Relaxed structures: LiZnN

Films of LiZnN with (110) faces were cut to different thicknesses. Each has the bulk's composition, and bare surfaces. The in-plane lattice was held at the bulk's, and all atoms relaxed.

The (110) surface of LiZnN (F-43m), 5.2 Å film, relaxed in PBEsol (VASP):
9
Lattice="4.8593 0 0 0 3.436 0 0 0 16.4361" pbc="T T F"
Li 1.187 0 6.224
N 2.489 1.718 6.519
Zn 3.418 0 6.683
N 0.066 0 8.218
Zn 1.338 1.718 8.218
Li 3.845 1.718 8.218
Zn 3.418 0 9.753
N 2.489 1.718 9.918
Li 1.187 0 10.212

The (110) surface of LiZnN (F-43m), 6.9 Å film, relaxed in PBEsol (VASP):
12
Lattice="4.8593 0 0 0 3.436 0 0 0 18.1542" pbc="T T F"
Li 1.484 0 5.52
N 2.486 1.718 6.201
Zn 3.449 0 6.674
Zn 0.996 1.718 7.471
N 0.054 0 7.95
Li 3.679 1.718 8.614
Li 1.249 0 9.541
N 2.483 1.718 10.204
Zn 3.426 0 10.683
Zn 1.02 1.718 11.48
N 0.057 0 11.953
Li 3.913 1.718 12.634

The (110) surface of LiZnN (F-43m), 8.6 Å film, relaxed in PBEsol (VASP):
15
Lattice="4.8593 0 0 0 3.436 0 0 0 19.8723" pbc="T T F"
Li 1.21 0 6.173
N 2.472 1.718 6.528
Zn 3.427 0 6.718
N 0.032 0 8.181
Zn 1.27 1.718 8.151
Li 3.741 1.718 8.278
Li 1.206 0 9.936
Zn 3.622 0 9.936
N 2.455 1.718 9.936
Li 3.741 1.718 11.594
N 0.032 0 11.691
Zn 1.27 1.718 11.722
Zn 3.427 0 13.155
N 2.472 1.718 13.345
Li 1.21 0 13.699

The (110) surface of LiZnN (F-43m), 10.3 Å film, relaxed in PBEsol (VASP):
18
Lattice="4.8593 0 0 0 3.436 0 0 0 21.5904" pbc="T T F"
Li 1.236 0 6.121
N 2.474 1.718 6.517
Zn 3.438 0 6.73
Zn 1.236 1.718 8.1
N 0.025 0 8.17
Li 3.707 1.718 8.313
Li 1.227 0 9.855
N 2.452 1.718 9.946
Zn 3.642 0 9.999
N 0.023 0 11.644
Zn 1.212 1.718 11.591
Li 3.656 1.718 11.735
Li 1.278 0 13.277
N 2.455 1.718 13.42
Zn 3.666 0 13.49
Zn 1.008 1.718 14.861
N 0.044 0 15.073
Li 3.665 1.718 15.469
